Relaxed structures: Sn5Ge3Si2

In Sn5Ge3Si2, every Ge atom was replaced by C or Pb. Each began in the structure of Sn5Ge3Si2, and the atoms and the lattice relaxed within its symmetry.

Sn5Ge3Si2 (Imm2), relaxed in PBEsol (VASP):
{"group": "Imm2", "cell": {"a": 4.276, "b": 4.285, "c": 30.432}, "sites": [["Ge", "2a", 0, 0, 0.8056], ["Ge", "2b", 0, 0.5, 0.0485], ["Ge", "2b", 0, 0.5, 0.8495], ["Si", "2a", 0, 0, 0.2058], ["Si", "2a", 0, 0, 0.3916], ["Sn", "2a", 0, 0, 0.5991], ["Sn", "2a", 0, 0, 0.9981], ["Sn", "2b", 0, 0.5, 0.2547], ["Sn", "2b", 0, 0.5, 0.4399], ["Sn", "2b", 0, 0.5, 0.6572]]}

Sn5C3Si2 (Imm2), unstable to distortion according to a learned potential, relaxed in PBEsol (VASP):
{"group": "Imm2", "cell": {"a": 3.47, "b": 4.018, "c": 28.973}, "sites": [["C", "2a", 0, 0, 0.0435], ["C", "2a", 0, 0, 0.8434], ["C", "2b", 0, 0.5, 0.8183], ["Si", "2b", 0, 0.5, 0.2193], ["Si", "2b", 0, 0.5, 0.3729], ["Sn", "2a", 0, 0, 0.2741], ["Sn", "2a", 0, 0, 0.4269], ["Sn", "2a", 0, 0, 0.6559], ["Sn", "2b", 0, 0.5, 0.0072], ["Sn", "2b", 0, 0.5, 0.5885]]}

Sn5Pb3Si2 (Imm2), relaxed in PBEsol (VASP):
{"group": "Imm2", "cell": {"a": 4.484, "b": 4.548, "c": 32.634}, "sites": [["Pb", "2a", 0, 0, 0.2029], ["Pb", "2b", 0, 0.5, 0.4491], ["Pb", "2b", 0, 0.5, 0.6442], ["Si", "2a", 0, 0, 0.5988], ["Si", "2a", 0, 0, 0.8005], ["Sn", "2a", 0, 0, 0.0038], ["Sn", "2a", 0, 0, 0.3955], ["Sn", "2b", 0, 0.5, 0.0549], ["Sn", "2b", 0, 0.5, 0.2568], ["Sn", "2b", 0, 0.5, 0.8435]]}

Sn5Pb3Si2 (Imm2), held on the lattice of Sn5Ge3Si2, relaxed in r2SCAN (VASP):
{"group": "Imm2", "cell": {"a": 4.284, "b": 4.299, "c": 30.527}, "sites": [["Pb", "2a", 0, 0, 0.0504], ["Pb", "2a", 0, 0, 0.8553], ["Pb", "2b", 0, 0.5, 0.798], ["Si", "2b", 0, 0.5, 0.2004], ["Si", "2b", 0, 0.5, 0.4008], ["Sn", "2a", 0, 0, 0.2433], ["Sn", "2a", 0, 0, 0.4438], ["Sn", "2a", 0, 0, 0.6569], ["Sn", "2b", 0, 0.5, 0.6048], ["Sn", "2b", 0, 0.5, 0.9962]]}

Sn5Pb3Si2 (Imm2), held on the lattice of Sn5Ge3Si2, relaxed in PBEsol (VASP):
{"group": "Imm2", "cell": {"a": 4.276, "b": 4.285, "c": 30.432}, "sites": [["Pb", "2a", 0, 0, 0.0505], ["Pb", "2a", 0, 0, 0.8553], ["Pb", "2b", 0, 0.5, 0.7979], ["Si", "2b", 0, 0.5, 0.2004], ["Si", "2b", 0, 0.5, 0.4008], ["Sn", "2a", 0, 0, 0.2431], ["Sn", "2a", 0, 0, 0.4437], ["Sn", "2a", 0, 0, 0.6572], ["Sn", "2b", 0, 0.5, 0.605], ["Sn", "2b", 0, 0.5, 0.9961]]}
